Relaxed structures: TiV2NbSi4

In TiV2NbSi4, a fraction x of the Nb atoms was replaced by Ta. Every composition used one cell of 16 atoms with 2 of these sites, and the atoms and the lattice relaxed.

TiV2NbSi4 (Pmm2), relaxed in PBEsol (GPAW) (doubtful):
{"group": "Pmm2", "cell": {"a": 3.067, "b": 7.922, "c": 4.635}, "sites": [["Nb", "1b", 0, 0.5, 0.9814], ["Si", "2g", 0, 0.2476, 0.6029], ["Si", "2h", 0.5, 0.2471, 0.1341], ["Ti", "1a", 0, 0, 0.9819], ["V", "1c", 0.5, 0, 0.4842], ["V", "1d", 0.5, 0.5, 0.4847]]}
